Relaxed structures: Fe9Al2Ga

In Fe9Al2Ga, every Ga atom was replaced by Si, Ge, In or Pt. Each began in the structure of Fe9Al2Ga, and the atoms and the lattice relaxed within its symmetry.

Fe9Al2Ga (P-3m1), spin-polarized, relaxed in HSE06 (doubtful: the cells may be in different spin or electronic states, so their differences needn't come from the stated change):
{"group": "P-3m1", "cell": {"a": 5.235, "c": 6.544}, "sites": [["Al", "2d", "1/3", "2/3", 0.6655], ["Fe", "3e", 0, 0.5, 0], ["Fe", "6i", 0.167, 0.334, 0.3339], ["Ga", "1a", 0, 0, 0]]}

Fe9Al2Si (P-3m1), spin-polarized, relaxed in HSE06 (doubtful: the cells may be in different spin or electronic states, so their differences needn't come from the stated change):
{"group": "P-3m1", "cell": {"a": 5.246, "c": 6.348}, "sites": [["Al", "2d", "1/3", "2/3", 0.6603], ["Fe", "3e", 0, 0.5, 0], ["Fe", "6i", 0.1654, 0.3307, 0.3296], ["Si", "1a", 0, 0, 0]]}

Fe9Al2Ge (P-3m1), spin-polarized, relaxed in HSE06 (doubtful: the cells may be in different spin or electronic states, so their differences needn't come from the stated change):
{"group": "P-3m1", "cell": {"a": 5.276, "c": 6.381}, "sites": [["Al", "2d", "1/3", "2/3", 0.6642], ["Fe", "3e", 0, 0.5, 0], ["Fe", "6i", 0.1669, 0.3338, 0.3337], ["Ge", "1a", 0, 0, 0]]}

Fe9Al2Pt (P-3m1), spin-polarized, relaxed in HSE06 (doubtful: the cells may be in different spin or electronic states, so their differences needn't come from the stated change):
{"group": "P-3m1", "cell": {"a": 5.233, "c": 6.627}, "sites": [["Al", "2d", "1/3", "2/3", 0.6647], ["Fe", "3e", 0, 0.5, 0], ["Fe", "6i", 0.1682, 0.3363, 0.3387], ["Pt", "1a", 0, 0, 0]]}
